Relaxed structures: MgMnCoPt

The Co and Pt atoms of MgMnCoPt were arranged in different patterns on the sites that they share. All patterns used one cell of 16 atoms with 8 of these sites, and the atoms and the lattice relaxed.

MgMnCoPt (F-43m), spin-polarized, relaxed in PBEsol:
{"group": "F-43m", "cell": {"a": 5.974}, "sites": [["Co", "4c", 0.25, 0.25, 0.25], ["Mg", "4a", 0, 0, 0], ["Mn", "4b", 0, 0, 0.5], ["Pt", "4d", 0.25, 0.25, 0.75]]}

MgMnCoPt (P42/mmc), spin-polarized, relaxed in PBEsol:
{"group": "P4_2/mmc", "cell": {"a": 4.11, "c": 6.332}, "sites": [["Co", "2f", 0.5, 0.5, 0.25], ["Mg", "2c", 0, 0.5, 0], ["Mn", "2d", 0, 0.5, 0.5], ["Pt", "2e", 0, 0, 0.25]]}

MgMnCoPt (P42/mmc), spin-polarized, relaxed in r2SCAN (doubtful):
{"group": "P4_2/mmc", "cell": {"a": 4.208, "c": 6.469}, "sites": [["Co", "2f", 0.5, 0.5, 0.25], ["Mg", "2c", 0, 0.5, 0], ["Mn", "2d", 0, 0.5, 0.5], ["Pt", "2e", 0, 0, 0.25]]}

MgMnCoPt (P-43m), spin-polarized, relaxed in r2SCAN:
{"group": "P-43m", "cell": {"a": 6.054}, "sites": [["Co", "1a", 0, 0, 0], ["Co", "3d", 0, 0, 0.5], ["Mg", "4e", 0.2443, 0.2443, 0.2443], ["Mn", "4e", 0.2361, 0.2361, 0.7639], ["Pt", "1b", 0.5, 0.5, 0.5], ["Pt", "3c", 0, 0.5, 0.5]]}
